Relaxed structures: CuGaAl

In CuGaAl, every Al atom was replaced by Zn or Cd. Each began in the structure of CuGaAl, and the atoms and the lattice relaxed within its symmetry.

CuGaAl (Pmmm), unstable to distortion according to a learned potential, relaxed in LDA (CP2K):
{"group": "Pmmm", "cell": {"a": 2.868, "b": 4.005, "c": 4.043}, "sites": [["Al", "1d", 0.5, 0, 0.5], ["Cu", "1a", 0, 0, 0], ["Ga", "1f", 0.5, 0.5, 0]]}

CuGaZn (Pmmm), unstable to distortion according to a learned potential, relaxed in LDA (CP2K):
{"group": "Pmmm", "cell": {"a": 2.632, "b": 4.133, "c": 4.183}, "sites": [["Cu", "1a", 0, 0, 0], ["Ga", "1f", 0.5, 0.5, 0], ["Zn", "1d", 0.5, 0, 0.5]]}

CuGaCd (Pmmm), unstable to distortion according to a learned potential, relaxed in LDA (CP2K):
{"group": "Pmmm", "cell": {"a": 2.769, "b": 4.094, "c": 4.572}, "sites": [["Cd", "1d", 0.5, 0, 0.5], ["Cu", "1a", 0, 0, 0], ["Ga", "1f", 0.5, 0.5, 0]]}

CuGaZn (Pmmm), held on the lattice of CuGaAl, relaxed in PBEsol (GPAW):
{"group": "Pmmm", "cell": {"a": 2.885, "b": 4.066, "c": 4.102}, "sites": [["Cu", "1a", 0, 0, 0], ["Ga", "1f", 0.5, 0.5, 0], ["Zn", "1d", 0.5, 0, 0.5]]}

CuGaZn (Pmmm), held on the lattice of CuGaAl, relaxed in LDA (CP2K):
{"group": "Pmmm", "cell": {"a": 2.868, "b": 4.005, "c": 4.043}, "sites": [["Cu", "1a", 0, 0, 0], ["Ga", "1f", 0.5, 0.5, 0], ["Zn", "1d", 0.5, 0, 0.5]]}
